Computed properties of TaNbPdNi (P4mm)

The starting structure is a calculated one from the Alexandria database (agm005210839).

Structure relaxed by r2SCAN in our DFT code. Relaxed separately: PBEsol (our DFT code).

Computing times, on virtual CPUs of a shared AMD EPYC server
Method | k-points | One run
r2SCAN (our DFT code) | 11×11×6 | 38 s on 1 CPU
PBEsol (our DFT code) | 11×11×6 | 28 s on 1 CPU
OFR2 (VASP) | 11×11×6 | not given
rSCAN (VASP) | 11×11×6 | not given
HSE06 (our DFT code) | 9×9×5 | 53 s on 2 CPUs
HISS+SOC (our DFT code) | 9×9×5 | 2.1 min on 8 CPUs
RPA@r2SCAN (VASP) | n/a | not given
One run is the wall time to compute the 4-atom cell from scratch, at fixed geometry with those k-points, plus any analysis of its bands, orbitals and charges, which differs between methods. The RPA's time for a cell covers about twenty starts of its program, on the primitive cell and several k-meshes, which count as one run.

The properties listed below are for a state with no moment on Ni. The plasma energy is the unscreened one, from the bands' slopes on the Fermi surface, which was sampled on a fine grid of its own, and not on the k-mesh. It is not the plasmon's energy, which is shifted by transitions between bands. Among metals that have been measured, Drude fits to optical data mostly come within 10% of such values for simple and noble metals. They are up to about 40% lower for transition metals and their compounds, and lower still for strongly correlated ones. The mean over directions is a root mean square. Spin-orbit coupling can matter with Ta: in tests on metals with 5d elements, it lowered the plasma energy by 5% typically and 17% at most. The resistivity is only the part that phonons cause in a perfect, ordered crystal, by the Boltzmann equation with harmonic phonons and no thermal expansion. In tests, half of 74 compounds measured 1.1 to 2 times r2SCAN's value, or 1.2 to 2.1 times PBEsol's, in part from their defects. A quarter measured more, carbides often several times as much, and a few about a third less than was computed. Spin-orbit coupling is left out, and can matter with Ta: in tests with Ta, W, Re, Ir and Pt, leaving it out put the resistivity 4 to 36% low. The mean over directions is the inverse of the mean conductivity, and is near a polycrystal's value.

Tetragonal, P4mm (No. 99), with a = 3.210 Å, c = 5.984 Å
Ni 1b (1/2, 1/2, 0.798)
Nb 1b (1/2, 1/2, 0.300)
Pd 1a (0, 0, 0.547)
Ta 1a (0, 0, 0.999)

Formation energy (eV/atom): r2SCAN gives −0.257, PBEsol gives −0.265
Volume per atom (Å³): r2SCAN gives 15.42, PBEsol gives 15.15
Resistivity from phonons at 300 K (mean over directions), in μΩ cm: r2SCAN gives 19.4, PBEsol gives 21.9
Drude plasma energy (mean over directions), in eV: r2SCAN gives 4.49, PBEsol gives 4.51

It has no band gap in r2SCAN. It has none in HSE06 or HISS+SOC either.

At 0 K, r2SCAN finds no imaginary vibration in a supercell of 128 atoms. The RPA's numerical error is about 5 meV per atom in a crystal with a clear gap and 15 in one without, or at times three times that, so it doesn't resolve smaller differences. Its formation energies count from magnetic elements whose own energies can be 0.1 to 0.2 eV per atom off. In RPA@r2SCAN (VASP), at the r2SCAN geometry, this crystal's formation energy from the elements is −0.269 eV/atom.